Relaxed structures: InGa2Al2As5

Films of InGa2Al2As5 with (11-20) faces were cut to different thicknesses. Each has the bulk's composition, and bare surfaces. Indices refer to the conventional cell of the ordered crystal (R3m). The in-plane lattice was held at the bulk's, and all atoms relaxed.

InGa2Al2As5 (R3m), relaxed in PBE (VASP):
{"group": "R3m", "cell": {"a": 4.122, "c": 50.533}, "sites": [["Al", "3a", 0, 0, 0.3977], ["Al", "3a", 0, 0, 0.9994], ["As", "3a", 0, 0, 0.1533], ["As", "3a", 0, 0, 0.3485], ["As", "3a", 0, 0, 0.5516], ["As", "3a", 0, 0, 0.7466], ["As", "3a", 0, 0, 0.9503], ["Ga", "3a", 0, 0, 0.2023], ["Ga", "3a", 0, 0, 0.6009], ["In", "3a", 0, 0, 0.7995]]}

The (11-20) surface of InGa2Al2As5 (R3m), 4.1 Å film, relaxed in PBE (VASP):
20
Lattice="17.0119 0 0 -0.9988 7.0693 0 0 0 15.0608" pbc="T T F"
As 7.301 4.527 6.071
As 11.182 0.264 6.299
As 4.038 1.503 6.284
As 14.167 3.014 6.305
As 0.114 5.786 6.318
In 6.391 2.323 7.223
Ga 9.422 5.147 7.174
Ga 13.37 0.878 7.259
Al 16.323 3.671 7.288
Al 2.261 6.465 7.299
Al 16.822 0.136 7.772
Al 2.76 2.93 7.762
Ga 12.87 4.413 7.801
In 5.892 5.858 7.838
Ga 9.922 1.612 7.886
As 0.613 2.252 8.743
As 10.683 3.798 8.762
As 3.539 5.038 8.777
As 13.668 6.549 8.756
As 7.8 0.993 8.989

The (11-20) surface of InGa2Al2As5 (R3m), 6.2 Å film, relaxed in PBE (VASP):
30
Lattice="17.0119 0 0 -0.9988 7.0693 0 0 0 17.1215" pbc="T T F"
As 7.152 4.707 6.095
As 11.069 0.389 6.295
As 3.801 1.71 6.306
As 13.993 3.207 6.299
As -0.065 5.981 6.326
In 6.363 2.271 6.742
Ga 13.4 0.889 6.91
Ga 9.45 5.131 6.877
Al 16.308 3.693 6.954
Al 2.244 6.481 6.967
As 7.806 0.97 8.561
Ga 10.307 1.248 8.561
As 0.567 2.289 8.561
Al 3.068 2.576 8.561
As 10.695 3.76 8.561
Ga 13.208 4.086 8.561
As 3.543 5.076 8.561
In 6.244 5.448 8.561
As 13.671 6.578 8.561
Al -0.848 6.858 8.561
Ga 13.4 0.889 10.211
Al 16.308 3.693 10.167
Ga 9.45 5.131 10.245
Al 2.244 6.481 10.154
In 6.363 2.271 10.379
As 11.069 0.389 10.827
As 3.801 1.71 10.815
As 13.993 3.207 10.822
As -0.065 5.981 10.796
As 7.152 4.707 11.026

The (11-20) surface of InGa2Al2As5 (R3m), 8.2 Å film, relaxed in PBE (VASP):
40
Lattice="17.0119 0 0 -0.9988 7.0693 0 0 0 19.1823" pbc="T T F"
As 7.179 4.691 5.977
As 11.066 0.397 6.298
As 3.792 1.71 6.295
As 14.011 3.197 6.308
As -0.085 5.98 6.33
In 6.326 2.336 6.823
Ga 9.407 5.168 6.946
Ga 13.358 0.928 7.035
Al 16.276 3.736 7.096
Al 2.179 6.532 7.087
In 6.143 5.544 8.308
Ga 13.124 4.157 8.446
Ga 10.205 1.337 8.456
Al 3.033 2.657 8.463
Al -0.927 6.935 8.461
As 7.735 1.024 8.61
As 0.553 2.331 8.64
As 10.644 3.816 8.607
As 3.492 5.131 8.614
As 13.614 6.621 8.639
As 14.113 3.087 10.543
As 0.053 5.866 10.542
As 11.143 0.281 10.575
As 3.991 1.597 10.568
As 7.236 4.559 10.572
Ga 13.624 0.623 10.736
Al -0.427 3.4 10.721
Ga 9.706 4.871 10.726
Al 2.534 6.192 10.719
In 6.642 2.01 10.874
Al 16.775 0.201 12.087
Al 2.679 2.997 12.095
Ga 12.858 4.462 12.147
Ga 9.906 1.633 12.236
In 5.826 5.871 12.36
As 0.415 2.445 12.853
As 10.567 3.932 12.885
As 3.293 5.244 12.887
As 13.512 6.732 12.874
As 7.679 1.156 13.205
